Relaxed structures: Si5GeSn4

Biaxial strain was applied to Si5GeSn4 in the (10-10) plane. Positive strain is tensile. The atoms and the rest of the lattice relaxed, so that the only stress is the imposed one.

Si5GeSn4 (R3m), relaxed in r2SCAN (VASP):
{"group": "R3m", "cell": {"a": 4.19, "c": 51.221}, "sites": [["Ge", "3a", 0, 0, 0.2983], ["Si", "3a", 0, 0, 0.1023], ["Si", "3a", 0, 0, 0.148], ["Si", "3a", 0, 0, 0.3453], ["Si", "3a", 0, 0, 0.905], ["Si", "3a", 0, 0, 0.9508], ["Sn", "3a", 0, 0, 0.4989], ["Sn", "3a", 0, 0, 0.5542], ["Sn", "3a", 0, 0, 0.6961], ["Sn", "3a", 0, 0, 0.7514]]}

Si5GeSn4 (R3m), relaxed in PBEsol (VASP):
{"group": "R3m", "cell": {"a": 4.179, "c": 51.051}, "sites": [["Ge", "3a", 0, 0, 0.7019], ["Si", "3a", 0, 0, 0.0491], ["Si", "3a", 0, 0, 0.095], ["Si", "3a", 0, 0, 0.6547], ["Si", "3a", 0, 0, 0.852], ["Si", "3a", 0, 0, 0.8978], ["Sn", "3a", 0, 0, 0.2487], ["Sn", "3a", 0, 0, 0.3039], ["Sn", "3a", 0, 0, 0.4459], ["Sn", "3a", 0, 0, 0.5011]]}

Si5GeSn4 (R3m), -0.5% biaxial strain in the (10-10) plane, relaxed in r2SCAN (VASP):
{"group": "Cm", "cell": {"a": 7.278, "b": 4.169, "c": 17.166, "beta": 98.24}, "sites": [["Ge", "2a", 0.2021, 0.5, 0.1054], ["Si", "2a", 0.0492, 0, 0.1475], ["Si", "2a", 0.0954, 0, 0.2851], ["Si", "2a", 0.1543, 0.5, 0.9641], ["Si", "2a", 0.3515, 0.5, 0.5559], ["Si", "2a", 0.3981, 0.5, 0.6933], ["Sn", "2a", 0.0014, 0.5, 0.5034], ["Sn", "2a", 0.2483, 0, 0.7459], ["Sn", "2a", 0.3043, 0, 0.9119], ["Sn", "2a", 0.4455, 0, 0.3375]]}

Si5GeSn4 (R3m), -0.5% biaxial strain in the (10-10) plane, relaxed in PBEsol (VASP):
{"group": "Cm", "cell": {"a": 7.262, "b": 4.159, "c": 17.109, "beta": 98.26}, "sites": [["Ge", "2a", 0.2022, 0.5, 0.1058], ["Si", "2a", 0.0489, 0, 0.147], ["Si", "2a", 0.0954, 0, 0.2851], ["Si", "2a", 0.1543, 0.5, 0.9641], ["Si", "2a", 0.3514, 0.5, 0.5557], ["Si", "2a", 0.3983, 0.5, 0.6935], ["Sn", "2a", 0.0014, 0.5, 0.5033], ["Sn", "2a", 0.2484, 0, 0.7461], ["Sn", "2a", 0.3043, 0, 0.9119], ["Sn", "2a", 0.4455, 0, 0.3375]]}

Si5GeSn4 (R3m), +0.5% biaxial strain in the (10-10) plane, relaxed in r2SCAN (VASP):
{"group": "Cm", "cell": {"a": 7.238, "b": 4.211, "c": 17.323, "beta": 97.89}, "sites": [["Ge", "2a", 0.2015, 0.5, 0.1051], ["Si", "2a", 0.0493, 0, 0.1478], ["Si", "2a", 0.0946, 0, 0.2848], ["Si", "2a", 0.1552, 0.5, 0.9643], ["Si", "2a", 0.3525, 0.5, 0.5562], ["Si", "2a", 0.3973, 0.5, 0.6931], ["Sn", "2a", 0.0008, 0.5, 0.5034], ["Sn", "2a", 0.249, 0, 0.746], ["Sn", "2a", 0.3037, 0, 0.9118], ["Sn", "2a", 0.4462, 0, 0.3376]]}

Si5GeSn4 (R3m), +0.5% biaxial strain in the (10-10) plane, relaxed in PBEsol (VASP):
{"group": "Cm", "cell": {"a": 7.217, "b": 4.2, "c": 17.265, "beta": 97.88}, "sites": [["Ge", "2a", 0.2015, 0.5, 0.1055], ["Si", "2a", 0.0492, 0, 0.1474], ["Si", "2a", 0.0946, 0, 0.2848], ["Si", "2a", 0.1552, 0.5, 0.9644], ["Si", "2a", 0.3526, 0.5, 0.556], ["Si", "2a", 0.3973, 0.5, 0.6932], ["Sn", "2a", 0.0008, 0.5, 0.5031], ["Sn", "2a", 0.2491, 0, 0.7462], ["Sn", "2a", 0.3036, 0, 0.9118], ["Sn", "2a", 0.4462, 0, 0.3376]]}

Si5GeSn4 (R3m), +1% biaxial strain in the (10-10) plane, relaxed in r2SCAN (VASP):
{"group": "Cm", "cell": {"a": 7.219, "b": 4.232, "c": 17.402, "beta": 97.72}, "sites": [["Ge", "2a", 0.2988, 0, 0.895], ["Si", "2a", 0.1031, 0, 0.3071], ["Si", "2a", 0.1471, 0, 0.4437], ["Si", "2a", 0.3444, 0, 0.0356], ["Si", "2a", 0.4058, 0.5, 0.7153], ["Si", "2a", 0.4506, 0.5, 0.8521], ["Sn", "2a", 0.0535, 0.5, 0.6624], ["Sn", "2a", 0.1966, 0.5, 0.0882], ["Sn", "2a", 0.2507, 0.5, 0.254], ["Sn", "2a", 0.4995, 0, 0.4967]]}

Si5GeSn4 (R3m), +1% biaxial strain in the (10-10) plane, relaxed in PBEsol (VASP):
{"group": "Cm", "cell": {"a": 7.196, "b": 4.221, "c": 17.343, "beta": 97.7}, "sites": [["Ge", "2a", 0.2988, 0, 0.8946], ["Si", "2a", 0.1031, 0, 0.3069], ["Si", "2a", 0.1469, 0, 0.4438], ["Si", "2a", 0.3443, 0, 0.0355], ["Si", "2a", 0.4059, 0.5, 0.7153], ["Si", "2a", 0.4507, 0.5, 0.8525], ["Sn", "2a", 0.0535, 0.5, 0.6623], ["Sn", "2a", 0.1967, 0.5, 0.0883], ["Sn", "2a", 0.2506, 0.5, 0.2538], ["Sn", "2a", 0.4995, 0, 0.4969]]}

Si5GeSn4 (R3m), +1% biaxial strain in the (10-10) plane, other dimensions held, relaxed in r2SCAN (VASP):
{"group": "Cm", "cell": {"a": 7.258, "b": 4.232, "c": 17.414, "beta": 97.99}, "sites": [["Ge", "2a", 0.2987, 0, 0.895], ["Si", "2a", 0.1028, 0, 0.307], ["Si", "2a", 0.1474, 0, 0.4437], ["Si", "2a", 0.3448, 0, 0.0357], ["Si", "2a", 0.4054, 0.5, 0.7152], ["Si", "2a", 0.4506, 0.5, 0.8521], ["Sn", "2a", 0.0534, 0.5, 0.6625], ["Sn", "2a", 0.1967, 0.5, 0.0882], ["Sn", "2a", 0.2507, 0.5, 0.2541], ["Sn", "2a", 0.4995, 0, 0.4966]]}

Si5GeSn4 (R3m), +1% biaxial strain in the (10-10) plane, other dimensions held, relaxed in PBEsol (VASP):
{"group": "Cm", "cell": {"a": 7.239, "b": 4.221, "c": 17.356, "beta": 97.99}, "sites": [["Ge", "2a", 0.2986, 0, 0.8946], ["Si", "2a", 0.1028, 0, 0.3069], ["Si", "2a", 0.1474, 0, 0.4439], ["Si", "2a", 0.3447, 0, 0.0356], ["Si", "2a", 0.4054, 0.5, 0.7152], ["Si", "2a", 0.4507, 0.5, 0.8525], ["Sn", "2a", 0.0534, 0.5, 0.6624], ["Sn", "2a", 0.1967, 0.5, 0.0882], ["Sn", "2a", 0.2506, 0.5, 0.2539], ["Sn", "2a", 0.4996, 0, 0.4968]]}
